Relaxed structures: In4GaAlN6

One point defect at a time was put into In4GaAlN6: N vacancy (site 6 of 6); In vacancy (site 3 of 4); Ga interstitial. The perfect cell has 36 atoms. Its lattice was held, and the atoms relaxed.

A neutral N vacancy (site 6 of 6) in In4GaAlN6 (P3m1), 36-atom cell, spin-polarized, relaxed in PBEsol (Quantum ESPRESSO):
{"group": "P31m", "cell": {"a": 5.893, "c": 16.703}, "sites": [["Al", "1a", 0, 0, 0.0066], ["Al", "2b", "1/3", "2/3", 0.0047], ["Ga", "1a", 0, 0, 0.3295], ["Ga", "2b", "1/3", "2/3", 0.3296], ["In", "1a", 0, 0, 0.6659], ["In", "2b", "1/3", "2/3", 0.6709], ["In", "3c", 0, 0.3082, 0.8439], ["In", "3c", 0, 0.3335, 0.4921], ["In", "3c", 0, 0.334, 0.1653], ["N", "1a", 0, 0, 0.1184], ["N", "1a", 0, 0, 0.4454], ["N", "2b", "1/3", "2/3", 0.1169], ["N", "2b", "1/3", "2/3", 0.4454], ["N", "2b", "1/3", "2/3", 0.8001], ["N", "3c", 0, 0.3322, 0.975], ["N", "3c", 0, 0.3337, 0.2957], ["N", "3c", 0, 0.3347, 0.6222]]}

A neutral In vacancy (site 3 of 4) in In4GaAlN6 (P3m1), 36-atom cell, spin-polarized, relaxed in PBEsol (Quantum ESPRESSO):
{"group": "P31m", "cell": {"a": 5.893, "c": 16.703}, "sites": [["Al", "3c", 0, 0.6656, 0.0056], ["Ga", "3c", 0, 0.6667, 0.3293], ["In", "1a", 0, 0, 0.1648], ["In", "1a", 0, 0, 0.491], ["In", "2b", "1/3", "2/3", 0.1654], ["In", "2b", "1/3", "2/3", 0.4921], ["In", "2b", "1/3", "2/3", 0.8469], ["In", "3c", 0, 0.6694, 0.6689], ["N", "1a", 0, 0, 0.2954], ["N", "1a", 0, 0, 0.619], ["N", "1a", 0, 0, 0.9855], ["N", "2b", "1/3", "2/3", 0.2956], ["N", "2b", "1/3", "2/3", 0.6203], ["N", "2b", "1/3", "2/3", 0.9763], ["N", "3c", 0, 0.6545, 0.7953], ["N", "3c", 0, 0.6657, 0.1183], ["N", "3c", 0, 0.666, 0.4447]]}

A neutral Ga interstitial in In4GaAlN6 (P3m1), 36-atom cell, relaxed in PBEsol (Quantum ESPRESSO):
37
Lattice="5.1031 -2.9463 0 5.1031 2.9463 0 0 0 16.703" pbc="T T T"
Al 0.951 -0.549 0.205
Al 5.4 -0.908 0.304
Al 3.486 1.67 0.304
N 1.574 -0.908 1.961
N 5.115 -0.903 2.142
N 3.34 1.914 2.142
In 3.336 -1.926 2.695
In 6.753 -1.968 2.957
In 5.081 1.029 2.957
N 3.322 -1.918 4.896
N 6.737 -1.933 5.076
N 5.043 1.025 5.076
Ga 4.998 -0.965 5.544
Ga 8.438 -0.899 5.544
Ga 1.67 -0.964 5.569
N 1.671 -0.965 7.474
N 4.997 -0.967 7.451
N 8.439 -0.898 7.451
In 6.738 -1.92 8.142
In 5.032 1.017 8.142
In 3.339 -1.928 8.319
N 6.742 -1.918 10.262
N 5.031 1.013 10.262
N 3.336 -1.926 10.469
In 8.443 -1.015 11.089
In 1.567 -0.904 11.067
In 5.1 -0.912 11.089
N 1.529 -0.883 13.198
N 5.138 -0.914 13.229
N 3.361 1.901 13.229
In 3.338 -1.927 13.589
In 6.766 -1.925 14.132
In 5.05 0.996 14.132
Ga 2.909 -1.679 16.071
N 6.936 -1.746 16.314
N 4.98 0.759 16.314
N 4.421 -2.553 16.639
